Relaxed structures: Li2InGaS4

In Li2InGaS4, one In atom in 4 was replaced by Ge or Sn. All runs used one cell of 32 atoms, in which the atoms and the lattice relaxed.

Li2InGaS4 (I-4), relaxed in r2SCAN+D3(BJ)-ATM:
{"group": "I-4", "cell": {"a": 5.603, "c": 10.724}, "sites": [["Ga", "2c", 0, 0.5, 0.25], ["In", "2b", 0, 0, 0.5], ["Li", "2a", 0, 0, 0], ["Li", "2d", 0, 0.5, 0.75], ["S", "8g", 0.2332, 0.7437, 0.1312]]}

Ge substituting for In in Li2InGaS4 (I-4), 1 in 4, spin-polarized, relaxed in r2SCAN:
{"group": "I-4", "cell": {"a": 7.969, "c": 21.469}, "sites": [["Ga", "8g", 0.2492, 0.7504, 0.1246], ["Ge", "2a", 0, 0, 0], ["In", "2b", 0, 0, 0.5], ["In", "2c", 0, 0.5, 0.25], ["In", "2d", 0, 0.5, 0.75], ["Li", "4e", 0, 0, 0.2509], ["Li", "4f", 0, 0.5, 0.0002], ["Li", "8g", 0.248, 0.2485, 0.1242], ["S", "8g", 0.0117, 0.7531, 0.6836], ["S", "8g", 0.0121, 0.2544, 0.4344], ["S", "8g", 0.0127, 0.755, 0.1847], ["S", "8g", 0.0138, 0.2491, 0.9361]]}

Ge substituting for In in Li2InGaS4 (I-4), 1 in 4, spin-polarized, relaxed in PBEsol (doubtful):
{"group": "I-4", "cell": {"a": 7.911, "c": 21.386}, "sites": [["Ga", "8g", 0.2496, 0.2502, 0.8754], ["Ge", "2a", 0, 0, 0], ["In", "2b", 0, 0, 0.5], ["In", "2c", 0, 0.5, 0.25], ["In", "2d", 0, 0.5, 0.75], ["Li", "4e", 0, 0, 0.2506], ["Li", "4f", 0, 0.5, 0.001], ["Li", "8g", 0.2475, 0.7515, 0.876], ["S", "8g", 0.0097, 0.7547, 0.6838], ["S", "8g", 0.0101, 0.2551, 0.4341], ["S", "8g", 0.0115, 0.7562, 0.1844], ["S", "8g", 0.0129, 0.2517, 0.937]]}

Ge substituting for In in Li2InGaS4 (I-4), 1 in 4, spin-polarized, relaxed in r2SCAN+D3(BJ)-ATM:
{"group": "I-4", "cell": {"a": 7.916, "c": 21.399}, "sites": [["Ga", "8g", 0.2492, 0.7504, 0.1246], ["Ge", "2a", 0, 0, 0], ["In", "2b", 0, 0, 0.5], ["In", "2c", 0, 0.5, 0.25], ["In", "2d", 0, 0.5, 0.75], ["Li", "4e", 0, 0, 0.251], ["Li", "4f", 0, 0.5, 0.0002], ["Li", "8g", 0.248, 0.2485, 0.1242], ["S", "8g", 0.0106, 0.7542, 0.6836], ["S", "8g", 0.011, 0.2555, 0.4344], ["S", "8g", 0.0116, 0.7562, 0.1847], ["S", "8g", 0.0126, 0.2501, 0.9361]]}

Sn substituting for In in Li2InGaS4 (I-4), 1 in 4, spin-polarized, relaxed in r2SCAN:
{"group": "I-4", "cell": {"a": 7.993, "c": 21.67}, "sites": [["Ga", "8g", 0.245, 0.7523, 0.6264], ["In", "2b", 0, 0, 0.5], ["In", "2c", 0, 0.5, 0.25], ["In", "2d", 0, 0.5, 0.75], ["Li", "4e", 0, 0, 0.2472], ["Li", "4f", 0, 0.5, 0.0006], ["Li", "8g", 0.2479, 0.7507, 0.3738], ["S", "8g", 0.0104, 0.7574, 0.6866], ["S", "8g", 0.0132, 0.2527, 0.4342], ["S", "8g", 0.0134, 0.2637, 0.9311], ["S", "8g", 0.0148, 0.7519, 0.1839], ["Sn", "2a", 0, 0, 0]]}

Sn substituting for In in Li2InGaS4 (I-4), 1 in 4, spin-polarized, relaxed in PBEsol (doubtful):
{"group": "I-4", "cell": {"a": 7.933, "c": 21.585}, "sites": [["Ga", "8g", 0.2436, 0.752, 0.6263], ["In", "2b", 0, 0, 0.5], ["In", "2c", 0, 0.5, 0.25], ["In", "2d", 0, 0.5, 0.75], ["Li", "4e", 0, 0, 0.2468], ["Li", "4f", 0, 0.5, 0.0021], ["Li", "8g", 0.249, 0.2492, 0.626], ["S", "8g", 0.0083, 0.7591, 0.6869], ["S", "8g", 0.0111, 0.2531, 0.4338], ["S", "8g", 0.0123, 0.2676, 0.9322], ["S", "8g", 0.0138, 0.7531, 0.1835], ["Sn", "2a", 0, 0, 0]]}

Sn substituting for In in Li2InGaS4 (I-4), 1 in 4, spin-polarized, relaxed in r2SCAN+D3(BJ)-ATM:
{"group": "I-4", "cell": {"a": 7.938, "c": 21.601}, "sites": [["Ga", "8g", 0.2449, 0.7523, 0.6264], ["In", "2b", 0, 0, 0.5], ["In", "2c", 0, 0.5, 0.25], ["In", "2d", 0, 0.5, 0.75], ["Li", "4e", 0, 0, 0.2472], ["Li", "4f", 0, 0.5, 0.0009], ["Li", "8g", 0.2481, 0.7507, 0.3739], ["S", "8g", 0.0094, 0.7586, 0.6866], ["S", "8g", 0.012, 0.2537, 0.4342], ["S", "8g", 0.0124, 0.2652, 0.9313], ["S", "8g", 0.0138, 0.753, 0.1837], ["Sn", "2a", 0, 0, 0]]}
